Relaxed structures: Mn4Co3

One point defect at a time was put into Mn4Co3: Co-on-Mn antisite (next to 8 Mn); Mn-on-Co antisite. The perfect cell has 28 atoms. Its lattice was held, and the atoms relaxed.

Mn4Co3 (R-3), spin-polarized, relaxed in r2SCAN:
{"group": "R-3", "cell": {"a": 10.76, "c": 5.007}, "sites": [["Co", "18f", 0.0479, 0.2343, 0.6737], ["Mn", "3a", 0, 0, 0], ["Mn", "3b", 0, 0, 0.5], ["Mn", "18f", 0.0495, 0.2457, 0.172]]}

Mn4Co3 (R-3), spin-polarized, relaxed in PBEsol (doubtful):
{"group": "R-3", "cell": {"a": 10.531, "c": 4.877}, "sites": [["Co", "18f", 0.0478, 0.2376, 0.6679], ["Mn", "3a", 0, 0, 0], ["Mn", "3b", 0, 0, 0.5], ["Mn", "18f", 0.0482, 0.2392, 0.1673]]}

A neutral Co-on-Mn antisite (next to 8 Mn) in Mn4Co3 (R-3), 28-atom cell, spin-polarized, relaxed in r2SCAN:
{"group": "R-3", "cell": {"a": 10.76, "c": 10.014}, "sites": [["Co", "3a", 0, 0, 0], ["Co", "18f", 0.0469, 0.8091, 0.1661], ["Co", "18f", 0.0485, 0.8139, 0.6638], ["Mn", "3b", 0, 0, 0.5], ["Mn", "6c", 0, 0, 0.2429], ["Mn", "18f", 0.0477, 0.8095, 0.9167], ["Mn", "18f", 0.0493, 0.8035, 0.4143]]}

A neutral Co-on-Mn antisite (next to 8 Mn) in Mn4Co3 (R-3), 28-atom cell, spin-polarized, relaxed in PBEsol (doubtful):
{"group": "R-3", "cell": {"a": 10.531, "c": 9.753}, "sites": [["Co", "3a", 0, 0, 0], ["Co", "18f", 0.0473, 0.8092, 0.1666], ["Co", "18f", 0.0482, 0.8106, 0.6661], ["Mn", "3b", 0, 0, 0.5], ["Mn", "6c", 0, 0, 0.2499], ["Mn", "18f", 0.0474, 0.8095, 0.9165], ["Mn", "18f", 0.0485, 0.8091, 0.4165]]}

A neutral Mn-on-Co antisite in Mn4Co3 (R-3), 28-atom cell, spin-polarized, relaxed in r2SCAN:
28
Lattice="-5.3802 -3.1063 3.3379 0 -6.2125 -3.3379 5.3802 -3.1063 3.3379" pbc="T T T"
Mn -0.085 -6.233 -0.829
Co 1.547 -7.923 0.008
Co 0.764 -4.067 0.008
Co -2.3 -6.699 0.066
Mn -0.704 -8.5 0.772
Mn -4.654 -6.98 0.835
Mn -1.586 -4.395 0.808
Mn 3.001 -9.775 0.86
Mn 2.389 -5.749 0.884
Mn 1.571 -1.883 0.857
Co 3.85 -7.586 1.641
Co -0.745 -2.194 1.62
Co 0.752 -10.244 1.699
Mn -3.08 -8.826 1.666
Mn 0.002 -6.219 1.659
Co -3.878 -4.834 1.704
Co 3.126 -3.552 1.717
Mn -2.999 -2.649 2.409
Mn -1.539 -10.644 2.502
Mn 1.584 -8.042 2.529
Mn 4.59 -5.405 2.481
Mn 0.794 -3.933 2.526
Mn -2.36 -6.578 2.569
Co -0.787 -8.384 3.278
Co 2.265 -5.77 3.305
Co -1.529 -4.432 3.333
Mn -5.368 -3.138 3.329
Mn -0.002 -6.208 4.165

A neutral Mn-on-Co antisite in Mn4Co3 (R-3), 28-atom cell, spin-polarized, relaxed in PBEsol (doubtful):
28
Lattice="-5.2656 -3.0401 3.2511 0 -6.0802 -3.2511 5.2656 -3.0401 3.2511" pbc="T T T"
Mn -0.004 -6.088 -0.818
Co 1.51 -7.805 0
Co -2.255 -6.521 0.012
Co 0.748 -3.922 0
Mn 3.001 -9.562 0.818
Mn -0.74 -8.254 0.808
Mn -4.521 -6.95 0.815
Mn 2.267 -5.641 0.816
Mn -1.514 -4.342 0.813
Mn 1.509 -1.739 0.812
Co 0.752 -9.994 1.632
Mn -3.003 -8.669 1.632
Co 3.763 -7.396 1.621
Mn -0.001 -6.079 1.623
Co -3.768 -4.771 1.629
Co 3.013 -3.472 1.632
Co -0.748 -2.171 1.617
Mn -1.504 -10.419 2.437
Mn 1.512 -7.823 2.44
Mn -2.266 -6.503 2.447
Mn 4.512 -5.227 2.431
Mn 0.754 -3.897 2.439
Mn -3.005 -2.603 2.441
Co -0.752 -8.245 3.241
Co 2.25 -5.646 3.248
Mn 5.262 -3.055 3.243
Co -1.504 -4.336 3.251
Mn -0.004 -6.076 4.061
